Relaxed structures: Ce2Zn17

In Ce2Zn17, every Ce atom was replaced by Y, La or Lu. Each began in the structure of Ce2Zn17, and the atoms and the lattice relaxed within its symmetry.

Ce2Zn17 (R-3m), spin-polarized, relaxed in PBE (VASP):
{"group": "R-3m", "cell": {"a": 9.054, "c": 13.27}, "sites": [["Ce", "6c", 0, 0, 0.3368], ["Zn", "6c", 0, 0, 0.0997], ["Zn", "9d", 0, 0.5, 0.5], ["Zn", "18f", 0, 0.2938, 0], ["Zn", "18h", 0.0078, 0.5039, 0.1527]]}

Y2Zn17 (R-3m), relaxed in PBE (VASP):
{"group": "R-3m", "cell": {"a": 8.984, "c": 13.147}, "sites": [["Y", "6c", 0, 0, 0.335], ["Zn", "6c", 0, 0, 0.0998], ["Zn", "9d", 0, 0.5, 0.5], ["Zn", "18f", 0, 0.297, 0], ["Zn", "18h", 0.0093, 0.5046, 0.1525]]}
